Relaxed structures: Sc2GaAl2N5

One point defect at a time was put into Sc2GaAl2N5: Sc-on-Al antisite; Sc vacancy; Al-on-Ga antisite. The perfect cell has 40 atoms. Its lattice was held, and the atoms relaxed.

A neutral Sc-on-Al antisite in Sc2GaAl2N5 (R-3m), 40-atom cell, relaxed in r2SCAN:
{"group": "R3m", "cell": {"a": 6.062, "c": 36.723}, "sites": [["Al", "3a", 0, 0, 0.198], ["Al", "9b", 0.0051, 0.5025, 0.1993], ["Al", "9b", 0.1667, 0.3335, 0.1348], ["Ga", "3a", 0, 0, 0.9997], ["Ga", "9b", 0.1667, 0.3334, 0.3331], ["N", "3a", 0, 0, 0.1042], ["N", "3a", 0, 0, 0.3007], ["N", "3a", 0, 0, 0.5001], ["N", "3a", 0, 0, 0.6989], ["N", "3a", 0, 0, 0.8957], ["N", "9b", 0.0015, 0.5007, 0.6985], ["N", "9b", 0.0088, 0.5044, 0.103], ["N", "9b", 0.1669, 0.3338, 0.6342], ["N", "9b", 0.1679, 0.3358, 0.2295], ["N", "9b", 0.1734, 0.3468, 0.8347], ["Sc", "3a", 0, 0, 0.4001], ["Sc", "3a", 0, 0, 0.5994], ["Sc", "3a", 0, 0, 0.8033], ["Sc", "9b", 0.1668, 0.3336, 0.932], ["Sc", "9b", 0.167, 0.334, 0.7342]]}

A neutral Sc-on-Al antisite in Sc2GaAl2N5 (R-3m), 40-atom cell, relaxed in PBEsol:
{"group": "R3m", "cell": {"a": 6.053, "c": 36.571}, "sites": [["Al", "3a", 0, 0, 0.1983], ["Al", "9b", 0.0045, 0.5023, 0.1994], ["Al", "9b", 0.1668, 0.3335, 0.1346], ["Ga", "3a", 0, 0, 0.9998], ["Ga", "9b", 0.1668, 0.3335, 0.3331], ["N", "3a", 0, 0, 0.104], ["N", "3a", 0, 0, 0.3005], ["N", "3a", 0, 0, 0.5], ["N", "3a", 0, 0, 0.699], ["N", "3a", 0, 0, 0.896], ["N", "9b", 0.0015, 0.5008, 0.6987], ["N", "9b", 0.008, 0.504, 0.1028], ["N", "9b", 0.1669, 0.3338, 0.634], ["N", "9b", 0.1678, 0.3356, 0.2298], ["N", "9b", 0.1731, 0.3463, 0.8347], ["Sc", "3a", 0, 0, 0.3999], ["Sc", "3a", 0, 0, 0.5994], ["Sc", "3a", 0, 0, 0.8032], ["Sc", "9b", 0.1668, 0.3335, 0.9321], ["Sc", "9b", 0.1669, 0.3339, 0.7342]]}

A neutral Sc-on-Al antisite in Sc2GaAl2N5 (R-3m), 40-atom cell, relaxed in r2SCAN+D3(BJ):
{"group": "R3m", "cell": {"a": 6.038, "c": 36.575}, "sites": [["Al", "3a", 0, 0, 0.1981], ["Al", "9b", 0.0049, 0.5024, 0.1993], ["Al", "9b", 0.1667, 0.3335, 0.1348], ["Ga", "3a", 0, 0, 0.9997], ["Ga", "9b", 0.1667, 0.3335, 0.3331], ["N", "3a", 0, 0, 0.1043], ["N", "3a", 0, 0, 0.3007], ["N", "3a", 0, 0, 0.5001], ["N", "3a", 0, 0, 0.6989], ["N", "3a", 0, 0, 0.8957], ["N", "9b", 0.0015, 0.5007, 0.6985], ["N", "9b", 0.0089, 0.5044, 0.1031], ["N", "9b", 0.1669, 0.3338, 0.6342], ["N", "9b", 0.1679, 0.3357, 0.2295], ["N", "9b", 0.1734, 0.3468, 0.8347], ["Sc", "3a", 0, 0, 0.4], ["Sc", "3a", 0, 0, 0.5993], ["Sc", "3a", 0, 0, 0.8033], ["Sc", "9b", 0.1668, 0.3336, 0.932], ["Sc", "9b", 0.167, 0.334, 0.7342]]}

A neutral Sc vacancy in Sc2GaAl2N5 (R-3m), 40-atom cell, relaxed in r2SCAN:
{"group": "R3m", "cell": {"a": 6.062, "c": 36.723}, "sites": [["Al", "3a", 0, 0, 0.1976], ["Al", "3a", 0, 0, 0.8031], ["Al", "9b", 0.0123, 0.5062, 0.2004], ["Al", "9b", 0.1669, 0.3339, 0.1353], ["Ga", "3a", 0, 0, 0.0014], ["Ga", "9b", 0.1705, 0.341, 0.3312], ["N", "3a", 0, 0, 0.1044], ["N", "3a", 0, 0, 0.3004], ["N", "3a", 0, 0, 0.4999], ["N", "3a", 0, 0, 0.6996], ["N", "3a", 0, 0, 0.8953], ["N", "9b", 0, 0.5, 0.499], ["N", "9b", 0.0009, 0.5004, 0.1047], ["N", "9b", 0.0107, 0.5054, 0.8934], ["N", "9b", 0.1674, 0.3349, 0.0334], ["N", "9b", 0.1723, 0.3446, 0.6361], ["Sc", "3a", 0, 0, 0.401], ["Sc", "9b", 0.0006, 0.5003, 0.4015], ["Sc", "9b", 0.1674, 0.3348, 0.9311]]}

A neutral Sc vacancy in Sc2GaAl2N5 (R-3m), 40-atom cell, relaxed in PBEsol:
{"group": "R3m", "cell": {"a": 6.053, "c": 36.571}, "sites": [["Al", "3a", 0, 0, 0.1979], ["Al", "3a", 0, 0, 0.8029], ["Al", "9b", 0.0114, 0.5057, 0.2005], ["Al", "9b", 0.1669, 0.3338, 0.1351], ["Ga", "3a", 0, 0, 0.0012], ["Ga", "9b", 0.1705, 0.341, 0.3312], ["N", "3a", 0, 0, 0.1041], ["N", "3a", 0, 0, 0.3003], ["N", "3a", 0, 0, 0.4998], ["N", "3a", 0, 0, 0.6998], ["N", "3a", 0, 0, 0.8956], ["N", "9b", 0.0004, 0.5002, 0.4991], ["N", "9b", 0.0007, 0.5003, 0.1044], ["N", "9b", 0.0106, 0.5053, 0.8939], ["N", "9b", 0.1676, 0.3353, 0.0335], ["N", "9b", 0.1723, 0.3447, 0.6359], ["Sc", "3a", 0, 0, 0.4009], ["Sc", "9b", 0.0005, 0.5002, 0.4013], ["Sc", "9b", 0.1674, 0.3347, 0.9312]]}

A neutral Sc vacancy in Sc2GaAl2N5 (R-3m), 40-atom cell, relaxed in r2SCAN+D3(BJ):
{"group": "R3m", "cell": {"a": 6.038, "c": 36.575}, "sites": [["Al", "3a", 0, 0, 0.1977], ["Al", "3a", 0, 0, 0.8031], ["Al", "9b", 0.012, 0.506, 0.2004], ["Al", "9b", 0.1669, 0.3339, 0.1353], ["Ga", "3a", 0, 0, 0.0013], ["Ga", "9b", 0.1704, 0.3408, 0.3313], ["N", "3a", 0, 0, 0.1044], ["N", "3a", 0, 0, 0.3005], ["N", "3a", 0, 0, 0.4998], ["N", "3a", 0, 0, 0.6996], ["N", "3a", 0, 0, 0.8952], ["N", "9b", 0.0001, 0.5, 0.4991], ["N", "9b", 0.0008, 0.5004, 0.1048], ["N", "9b", 0.0102, 0.5051, 0.8935], ["N", "9b", 0.1675, 0.3349, 0.0333], ["N", "9b", 0.172, 0.3441, 0.636], ["Sc", "3a", 0, 0, 0.401], ["Sc", "9b", 0.0006, 0.5003, 0.4015], ["Sc", "9b", 0.1674, 0.3347, 0.9311]]}

A neutral Al-on-Ga antisite in Sc2GaAl2N5 (R-3m), 40-atom cell, relaxed in r2SCAN:
{"group": "R-3m", "cell": {"a": 6.062, "c": 36.723}, "sites": [["Al", "3a", 0, 0, 0], ["Al", "6c", 0, 0, 0.1982], ["Al", "18h", 0.0003, 0.5001, 0.1984], ["Ga", "9e", 0, 0.5, 0], ["N", "3b", 0, 0, 0.5], ["N", "6c", 0, 0, 0.1044], ["N", "6c", 0, 0, 0.3009], ["N", "9d", 0, 0.5, 0.5], ["N", "18h", 0.0009, 0.5004, 0.1042], ["N", "18h", 0.0061, 0.503, 0.6987], ["Sc", "6c", 0, 0, 0.4008], ["Sc", "18h", 0.0002, 0.5001, 0.5986]]}

A neutral Al-on-Ga antisite in Sc2GaAl2N5 (R-3m), 40-atom cell, relaxed in PBEsol:
{"group": "R-3m", "cell": {"a": 6.053, "c": 36.571}, "sites": [["Al", "3a", 0, 0, 0], ["Al", "6c", 0, 0, 0.1984], ["Al", "18h", 0.0003, 0.5002, 0.1985], ["Ga", "9e", 0, 0.5, 0], ["N", "3b", 0, 0, 0.5], ["N", "6c", 0, 0, 0.1042], ["N", "6c", 0, 0, 0.3008], ["N", "9d", 0, 0.5, 0.5], ["N", "18h", 0.0009, 0.5004, 0.1039], ["N", "18h", 0.0062, 0.5031, 0.6988], ["Sc", "6c", 0, 0, 0.4007], ["Sc", "18h", 0.0001, 0.5001, 0.5987]]}

A neutral Al-on-Ga antisite in Sc2GaAl2N5 (R-3m), 40-atom cell, relaxed in r2SCAN+D3(BJ):
{"group": "R-3m", "cell": {"a": 6.038, "c": 36.575}, "sites": [["Al", "3a", 0, 0, 0], ["Al", "6c", 0, 0, 0.1982], ["Al", "18h", 0.0003, 0.5001, 0.1983], ["Ga", "9e", 0, 0.5, 0], ["N", "3b", 0, 0, 0.5], ["N", "6c", 0, 0, 0.1045], ["N", "6c", 0, 0, 0.3009], ["N", "9d", 0, 0.5, 0.5], ["N", "18h", 0.0009, 0.5004, 0.1043], ["N", "18h", 0.0061, 0.5031, 0.6987], ["Sc", "6c", 0, 0, 0.4008], ["Sc", "18h", 0.0002, 0.5001, 0.5986]]}
